Crystal record: NbMo3N4 (P-3m1)

NbMo3N4 was derived from HfMo3N4 (P-3m1; itself made from MoN by substitution) by replacing Hf by Nb.

Method
Structure relaxed by PBEsol in the program Quantum ESPRESSO. Relaxed separately: the machine-learned potential PET-OMAD-S.

Computing times, on virtual CPUs of a shared server
Method | k-points | One run
PBEsol (Quantum ESPRESSO) | 14×14×3 | 85 s on 4 CPUs
r2SCAN (GPAW) | 14×14×3 | not given
PET-OMAD-S | n/a | under 1 s on 1 CPU
One run is the wall time to compute the 8-atom cell from scratch, at fixed geometry with those k-points, plus any analysis of its bands, orbitals and charges, which differs between methods.

A machine-learned potential finds that this structure, once disturbed, distorts and gains at least 10 meV per atom. The density of states is a broadened average over interpolated bands, and can be 20% or more from the value at the Fermi level itself.

Structure
The crystal is trigonal, P-3m1 (No. 164), with a = 2.847 Å, c = 11.351 Å. Its sites are N 2d (2/3, 1/3, 0.1291), 2d (1/3, 2/3, 0.3762); Mo 2c (0, 0, 0.2526), 1b (0, 0, 1/2); Nb 1a (0, 0, 0).

Properties
Property | PBEsol | PET-OMAD-S
Formation energy (eV/atom) | −0.781 | −0.756
Volume per atom (Å³) | 9.96 | 9.99
Bulk modulus (GPa) | n/a | 338
Density of states at E_F (states/eV per atom) | 0.46 | n/a

It has no band gap in PBEsol.

Stability
At 0 K, PET-OMAD-S finds it unstable, with imaginary vibration in a supercell of 32 atoms (down to 173i cm⁻¹).